Relaxed structures: Ba2SnO4

In Ba2SnO4, every Sn atom was replaced by Si or Ge. Each began in the structure of Ba2SnO4, and the atoms and the lattice relaxed within its symmetry.

Ba2SiO4 (I4/mmm), unstable to distortion according to a learned potential, relaxed in HSE06 (VASP):
{"group": "I4/mmm", "cell": {"a": 3.866, "c": 13.006}, "sites": [["Ba", "4e", 0, 0, 0.3575], ["O", "4c", 0, 0.5, 0], ["O", "4e", 0, 0, 0.1337], ["Si", "2a", 0, 0, 0]]}

Ba2GeO4 (I4/mmm), held on the lattice of Ba2SnO4, relaxed in HSE06 (VASP):
{"group": "I4/mmm", "cell": {"a": 4.155, "c": 13.259}, "sites": [["Ba", "4e", 0, 0, 0.3628], ["Ge", "2a", 0, 0, 0], ["O", "4c", 0, 0.5, 0], ["O", "4e", 0, 0, 0.1388]]}
